Relaxed structures: Ga2SeS

Sheets with different numbers of (0001) layers were taken from layered Ga2SeS, stacked as in the bulk. Indices refer to the conventional cell of the ordered crystal (R3m). Each sheet stands free in vacuum, and its atoms and in-plane lattice relaxed.

A sheet of Ga2SeS (R3m), 3 layers, relaxed in LDA (GPAW):
12
Lattice="3.6372 0 0 -1.8186 3.1499 0 0 0 33.4844" pbc="T T F"
S 1.819 1.05 6.665
Ga 0 0 7.716
Ga 0 0 10.131
Se 1.819 1.05 11.342
S 0 2.1 14.402
Ga 1.819 1.05 15.454
Ga 1.819 1.05 17.87
Se 0 2.1 19.081
S 0 0 22.14
Ga 0 2.1 23.193
Ga 0 2.1 25.607
Se 0 0 26.818
